Relaxed structures: Cu2HgSnTe4

In Cu2HgSnTe4, one Hg atom in 4 was replaced by Mg, Cr or Pd. All runs used one cell of 32 atoms, in which the atoms and the lattice relaxed.

Mg substituting for Hg in Cu2HgSnTe4 (I-42m), 1 in 4, relaxed in r2SCAN:
{"group": "I-4m2", "cell": {"a": 8.848, "c": 24.7}, "sites": [["Cu", "16j", 0.2496, 0.2496, 0.8751], ["Hg", "2b", 0, 0, 0.5], ["Hg", "2c", 0, 0.5, 0.25], ["Hg", "2d", 0, 0.5, 0.75], ["Mg", "2a", 0, 0, 0], ["Sn", "4e", 0, 0, 0.2504], ["Sn", "4f", 0, 0.5, 0.5003], ["Te", "8i", 0, 0.2467, 0.821], ["Te", "8i", 0, 0.2476, 0.3214], ["Te", "8i", 0, 0.2504, 0.0699], ["Te", "8i", 0, 0.2526, 0.5714]]}

Mg substituting for Hg in Cu2HgSnTe4 (I-42m), 1 in 4, relaxed in PBEsol:
{"group": "I-4m2", "cell": {"a": 8.776, "c": 24.479}, "sites": [["Cu", "16j", 0.2499, 0.2499, 0.875], ["Hg", "2b", 0, 0, 0.5], ["Hg", "2c", 0, 0.5, 0.25], ["Hg", "2d", 0, 0.5, 0.75], ["Mg", "2a", 0, 0, 0], ["Sn", "4e", 0, 0, 0.2502], ["Sn", "4f", 0, 0.5, 0.5002], ["Te", "8i", 0, 0.2486, 0.8217], ["Te", "8i", 0, 0.2489, 0.3219], ["Te", "8i", 0, 0.2491, 0.0712], ["Te", "8i", 0, 0.2504, 0.5721]]}

Mg substituting for Hg in Cu2HgSnTe4 (I-42m), 1 in 4, relaxed in r2SCAN+rVV10:
{"group": "I-4m2", "cell": {"a": 8.796, "c": 24.552}, "sites": [["Cu", "16j", 0.2496, 0.2497, 0.125], ["Hg", "2b", 0, 0, 0.5], ["Hg", "2c", 0, 0.5, 0.25], ["Hg", "2d", 0, 0.5, 0.75], ["Mg", "2a", 0, 0, 0], ["Sn", "4e", 0, 0, 0.2504], ["Sn", "4f", 0, 0.5, 0.5003], ["Te", "8i", 0, 0.2471, 0.8211], ["Te", "8i", 0, 0.248, 0.3215], ["Te", "8i", 0, 0.2502, 0.07], ["Te", "8i", 0, 0.2523, 0.5715]]}

Mg substituting for Hg in Cu2HgSnTe4 (I-42m), 1 in 4, relaxed in HSE06:
{"group": "I-4m2", "cell": {"a": 8.874, "c": 24.709}, "sites": [["Cu", "16j", 0.2494, 0.2497, 0.1249], ["Hg", "2b", 0, 0, 0.5], ["Hg", "2c", 0, 0.5, 0.25], ["Hg", "2d", 0, 0.5, 0.75], ["Mg", "2a", 0, 0, 0], ["Sn", "4e", 0, 0, 0.2503], ["Sn", "4f", 0, 0.5, 0.5003], ["Te", "8i", 0, 0.2456, 0.8198], ["Te", "8i", 0, 0.2463, 0.3201], ["Te", "8i", 0, 0.2525, 0.0687], ["Te", "8i", 0, 0.2542, 0.5701]]}

Mg substituting for Hg in Cu2HgSnTe4 (I-42m), 1 in 4, relaxed in HISS:
{"group": "I-4m2", "cell": {"a": 8.828, "c": 24.641}, "sites": [["Cu", "16j", 0.2497, 0.2498, 0.125], ["Hg", "2b", 0, 0, 0.5], ["Hg", "2c", 0, 0.5, 0.25], ["Hg", "2d", 0, 0.5, 0.75], ["Mg", "2a", 0, 0, 0], ["Sn", "4e", 0, 0, 0.2502], ["Sn", "4f", 0, 0.5, 0.5001], ["Te", "8i", 0, 0.2454, 0.8192], ["Te", "8i", 0, 0.2458, 0.3194], ["Te", "8i", 0, 0.2532, 0.0685], ["Te", "8i", 0, 0.2543, 0.5694]]}

Cr substituting for Hg in Cu2HgSnTe4 (I-42m), 1 in 4, spin-polarized, relaxed in r2SCAN:
{"group": "I-4m2", "cell": {"a": 8.815, "c": 24.698}, "sites": [["Cr", "2a", 0, 0, 0], ["Cu", "16j", 0.2473, 0.2488, 0.1242], ["Hg", "2b", 0, 0, 0.5], ["Hg", "2c", 0, 0.5, 0.25], ["Hg", "2d", 0, 0.5, 0.75], ["Sn", "4e", 0, 0, 0.2513], ["Sn", "4f", 0, 0.5, 0.0006], ["Te", "8i", 0, 0.2433, 0.0682], ["Te", "8i", 0, 0.2463, 0.8208], ["Te", "8i", 0, 0.2494, 0.3223], ["Te", "8i", 0, 0.2534, 0.5712]]}

Cr substituting for Hg in Cu2HgSnTe4 (I-42m), 1 in 4, spin-polarized, relaxed in PBEsol:
{"group": "I-4m2", "cell": {"a": 8.73, "c": 24.476}, "sites": [["Cr", "2a", 0, 0, 0], ["Cu", "16j", 0.247, 0.2481, 0.124], ["Hg", "2b", 0, 0, 0.5], ["Hg", "2c", 0, 0.5, 0.25], ["Hg", "2d", 0, 0.5, 0.75], ["Sn", "4e", 0, 0, 0.2519], ["Sn", "4f", 0, 0.5, 0.0008], ["Te", "8i", 0, 0.237, 0.0682], ["Te", "8i", 0, 0.2478, 0.8212], ["Te", "8i", 0, 0.2517, 0.5719], ["Te", "8i", 0, 0.2522, 0.3235]]}

Cr substituting for Hg in Cu2HgSnTe4 (I-42m), 1 in 4, spin-polarized, relaxed in r2SCAN+rVV10:
{"group": "I-4m2", "cell": {"a": 8.76, "c": 24.568}, "sites": [["Cr", "2a", 0, 0, 0], ["Cu", "16j", 0.2474, 0.2488, 0.1242], ["Hg", "2b", 0, 0, 0.5], ["Hg", "2c", 0, 0.5, 0.25], ["Hg", "2d", 0, 0.5, 0.75], ["Sn", "4e", 0, 0, 0.2514], ["Sn", "4f", 0, 0.5, 0.0008], ["Te", "8i", 0, 0.2426, 0.0683], ["Te", "8i", 0, 0.2468, 0.8209], ["Te", "8i", 0, 0.2499, 0.3225], ["Te", "8i", 0, 0.2531, 0.5712]]}

Cr substituting for Hg in Cu2HgSnTe4 (I-42m), 1 in 4, spin-polarized, relaxed in HSE06:
{"group": "I-4m2", "cell": {"a": 8.842, "c": 24.721}, "sites": [["Cr", "2a", 0, 0, 0], ["Cu", "16j", 0.2477, 0.2494, 0.1244], ["Hg", "2b", 0, 0, 0.5], ["Hg", "2c", 0, 0.5, 0.25], ["Hg", "2d", 0, 0.5, 0.75], ["Sn", "4e", 0, 0, 0.2508], ["Sn", "4f", 0, 0.5, 0.0007], ["Te", "8i", 0, 0.2456, 0.8197], ["Te", "8i", 0, 0.2471, 0.0677], ["Te", "8i", 0, 0.2475, 0.3207], ["Te", "8i", 0, 0.2549, 0.5699]]}

Cr substituting for Hg in Cu2HgSnTe4 (I-42m), 1 in 4, spin-polarized, relaxed in HISS:
{"group": "I-4m2", "cell": {"a": 8.801, "c": 24.65}, "sites": [["Cr", "2a", 0, 0, 0], ["Cu", "16j", 0.2483, 0.2496, 0.1245], ["Hg", "2b", 0, 0, 0.5], ["Hg", "2c", 0, 0.5, 0.25], ["Hg", "2d", 0, 0.5, 0.75], ["Sn", "4e", 0, 0, 0.2506], ["Sn", "4f", 0, 0.5, 0.0008], ["Te", "8i", 0, 0.2455, 0.8192], ["Te", "8i", 0, 0.2468, 0.3199], ["Te", "8i", 0, 0.2493, 0.0678], ["Te", "8i", 0, 0.2552, 0.5692]]}

Pd substituting for Hg in Cu2HgSnTe4 (I-42m), 1 in 4, relaxed in r2SCAN:
{"group": "I-4m2", "cell": {"a": 8.782, "c": 24.655}, "sites": [["Cu", "16j", 0.2442, 0.2479, 0.1231], ["Hg", "2b", 0, 0, 0.5], ["Hg", "2c", 0, 0.5, 0.25], ["Hg", "2d", 0, 0.5, 0.75], ["Pd", "2a", 0, 0, 0], ["Sn", "4e", 0, 0, 0.2523], ["Sn", "4f", 0, 0.5, 0.0022], ["Te", "8i", 0, 0.2355, 0.0663], ["Te", "8i", 0, 0.2459, 0.8208], ["Te", "8i", 0, 0.2517, 0.3236], ["Te", "8i", 0, 0.2548, 0.5707]]}

Pd substituting for Hg in Cu2HgSnTe4 (I-42m), 1 in 4, relaxed in PBEsol:
{"group": "I-4m2", "cell": {"a": 8.703, "c": 24.449}, "sites": [["Cu", "16j", 0.2448, 0.2478, 0.1231], ["Hg", "2b", 0, 0, 0.5], ["Hg", "2c", 0, 0.5, 0.25], ["Hg", "2d", 0, 0.5, 0.75], ["Pd", "2a", 0, 0, 0], ["Sn", "4e", 0, 0, 0.2523], ["Sn", "4f", 0, 0.5, 0.0026], ["Te", "8i", 0, 0.2328, 0.0669], ["Te", "8i", 0, 0.2477, 0.8216], ["Te", "8i", 0, 0.2534, 0.5711], ["Te", "8i", 0, 0.2535, 0.3243]]}

Pd substituting for Hg in Cu2HgSnTe4 (I-42m), 1 in 4, relaxed in r2SCAN+rVV10:
{"group": "I-4m2", "cell": {"a": 8.727, "c": 24.525}, "sites": [["Cu", "16j", 0.2444, 0.2479, 0.1231], ["Hg", "2b", 0, 0, 0.5], ["Hg", "2c", 0, 0.5, 0.25], ["Hg", "2d", 0, 0.5, 0.75], ["Pd", "2a", 0, 0, 0], ["Sn", "4e", 0, 0, 0.2523], ["Sn", "4f", 0, 0.5, 0.0024], ["Te", "8i", 0, 0.2351, 0.0665], ["Te", "8i", 0, 0.2463, 0.8209], ["Te", "8i", 0, 0.2521, 0.3237], ["Te", "8i", 0, 0.2545, 0.5707]]}

Pd substituting for Hg in Cu2HgSnTe4 (I-42m), 1 in 4, relaxed in HSE06:
{"group": "I-4m2", "cell": {"a": 8.79, "c": 24.728}, "sites": [["Cu", "16j", 0.2447, 0.248, 0.1234], ["Hg", "2b", 0, 0, 0.5], ["Hg", "2c", 0, 0.5, 0.25], ["Hg", "2d", 0, 0.5, 0.75], ["Pd", "2a", 0, 0, 0], ["Sn", "4e", 0, 0, 0.2521], ["Sn", "4f", 0, 0.5, 0.0022], ["Te", "8i", 0, 0.2362, 0.0657], ["Te", "8i", 0, 0.245, 0.8195], ["Te", "8i", 0, 0.2501, 0.3221], ["Te", "8i", 0, 0.2559, 0.5696]]}
